Orthorhombic CsRbFe4As4 from first principles

The starting structure is that of RbFe2As2 (I4/mmm), with 1/2 of the Rb replaced by Cs in one ordered arrangement.

Method
The geometry is from PBE (420 eV cutoff) under symmetry constraints. Values from the machine-learned potential PET-OMat-S follow a separate relaxation.

Computing times, on virtual CPUs of a shared Intel Xeon (Granite Rapids) server
Method | k-points | One run
PBE | 7×7×7 | 98 s on 6 CPUs
PET-OMat-S | n/a | under 1 s on 1 CPU
One run is the wall time to compute the 10-atom cell from scratch, at fixed geometry with those k-points, plus any analysis of its bands, orbitals and charges, which differs between methods.

The density of states is a broadened average over interpolated bands, and can be 20% or more from the value at the Fermi level itself. Bulk CsRbFe4As4 was computed with parallel spins. At its relaxed geometry under PBE, the lower of two antiparallel starts ends within 15 meV per magnetic atom, so the true order is left open.

Structure
data_CsRbFe4As4
_symmetry_space_group_name_H-M 'Cmmm'
_symmetry_Int_Tables_number 65
_cell_length_a 5.31
_cell_length_b 15.27
_cell_length_c 5.31
_cell_angle_alpha 90
_cell_angle_beta 90
_cell_angle_gamma 90
loop_
_atom_site_label
_atom_site_fract_x
_atom_site_fract_y
_atom_site_fract_z
Fe1 0.25 0.25 0.2502
As1 0 0.3418 0
As2 0 0.1581 0.5
Rb1 0 0 0
Cs1 0 0.5 0.5

Stability
At 0 K, PET-OMat-S finds no imaginary vibration in a supercell of 80 atoms.

Properties
Property | PBE | PET-OMat-S
Formation energy (eV/atom) | −0.274 | −0.271
Spin moment per atom (μB) | 0.33 | n/a
Volume per atom (Å³) | 21.52 | 21.76
Bulk modulus (GPa) | n/a | 32
Density of states at E_F (states/eV per atom) | 0.87 | n/a

It has no band gap in PBE, and the states at the Fermi level are mainly Fe d.